Mg2Hg2ZnTe5 (R3m)

The starting structure is that of HgTe (F-43m), with 2/5 of the Hg replaced by Mg and 1/5 of the Hg replaced by Zn in one ordered arrangement.

Method
Structure relaxed by r2SCAN in our DFT code. Also run on that structure: the hybrid HSE06 (our DFT code).

Computing times, on virtual CPUs of a shared AMD EPYC server
Method | k-points | One run
r2SCAN (our DFT code) | 7×7×7 | 2.5 min on 2 CPUs
r2SCAN+D4 (our DFT code) | 7×7×7 | 1.7 min on 1 CPU
HLE17 (VASP) | 7×7×7 | not given
HSE06 (our DFT code) | 4×4×4 | 84 s on 4 CPUs
DD-r2SCANH (our DFT code) | 4×4×4 | 82 s on 6 CPUs
One run is the wall time to compute the 10-atom cell from scratch, at fixed geometry with those k-points, plus any analysis of its bands, orbitals and charges, which differs between methods. One run of DD-r2SCANH (our DFT code) leaves out the run for its permittivity.

Spin-orbit coupling is left out of the properties listed below, though the crystal holds Hg and Te. For the thermal conductivity, force constants were fitted to randomly displaced supercells, with k-meshes of their own, for the phonons' Boltzmann equation with three-phonon, four-phonon and isotope scattering. The crystal is perfect, ordered and at its 0 K volume, and conduction and scattering by electrons are left out. With r2SCAN or PBEsol, half of about 90 measured crystals came within a fifth and nine in ten within a factor of 2, not counting the softest and most anharmonic, for which no value is given. Heat that tunnels between modes is added, by Wigner's formula. A random alloy can conduct several times less than an ordered one, and tens of times less if its masses differ widely. A learned potential lacks long-range dipole forces, and is typically 10 to 25% from DFT.

Properties
Method | Band gap (eV) | Formation energy (eV/atom) | Volume per atom (Å³) | Mean lattice thermal conductivity at 300 K (W/(m K))
r2SCAN | 0.70 | −0.596 | 33.39 | 1.63
HSE06 | 1.10 | n/a | n/a | n/a

In r2SCAN the gap is direct; the valence edge is mainly Te p; the conduction edge is mainly Hg s and Te s. With a new fit of force constants to other supercells, with denser k-meshes, and a denser mesh of phonons, r2SCAN gives a mean lattice thermal conductivity at 300 K of 2.00 W/(m K). PBEsol in our DFT code disagrees on the band gap, giving 0.30 eV.

Stability
At 0 K, r2SCAN finds no imaginary vibration at the zone centre.

Structure
Trigonal, R3m (No. 160, hexagonal axes), with a = 4.560 Å, c = 55.632 Å
Mg 3a (0, 0, 0.9990), 3a (0, 0, 0.8017)
Zn 3a (0, 0, 0.1994)
Te 3a (0, 0, 0.0494), 3a (0, 0, 0.4522), 3a (0, 0, 0.8523), 3a (0, 0, 0.2470), 3a (0, 0, 0.6495)
Hg 3a (0, 0, 0.4011), 3a (0, 0, 0.5984)